SrNb3O6 (R3m)

The starting structure is that of BaNb3O6 (R3m), with Ba replaced by Sr.

PBE: plane-wave DFT, gave the structure
MACE-MPA-0: machine-learned potential, relaxed for itself

Computing times, on virtual CPUs of a shared Intel Xeon (Granite Rapids) server
Method | k-points | One run
PBE | 11×11×11 | 74 s on 1 CPU
r2SCAN | 11×11×11 | 3.5 min on 1 CPU
MACE-MPA-0 | n/a | under 1 s on 1 CPU
One run is the wall time to compute the 10-atom cell from scratch, at fixed geometry with those k-points, plus any analysis of its bands, orbitals and charges, which differs between methods.

The density of states is a broadened average over interpolated bands, and can be 20% or more from the value at the Fermi level itself.

Method | Formation energy (eV/atom) | Volume per atom (Å³) | Bulk modulus (GPa) | Density of states at E_F (states/eV per atom)
PBE | −2.179 | 12.21 | n/a | 0.44
MACE-MPA-0 | −2.260 | 12.84 | 146 | n/a

It has no band gap in PBE, and the states at the Fermi level are mainly Nb d.

At 0 K, MACE-MPA-0 finds it unstable, with imaginary vibration in a supercell of 40 atoms (down to 57i cm⁻¹).

data_SrNb3O6
_symmetry_space_group_name_H-M 'R3m'
_symmetry_Int_Tables_number 160
_cell_length_a 12.145
_cell_length_b 12.145
_cell_length_c 2.867
_cell_angle_alpha 90
_cell_angle_beta 90
_cell_angle_gamma 120
loop_
_atom_site_label
_atom_site_fract_x
_atom_site_fract_y
_atom_site_fract_z
O1 0.4527 0.1238 0.0549
Sr1 0 0 0.7123
Nb1 0.1538 0.3076 0.2546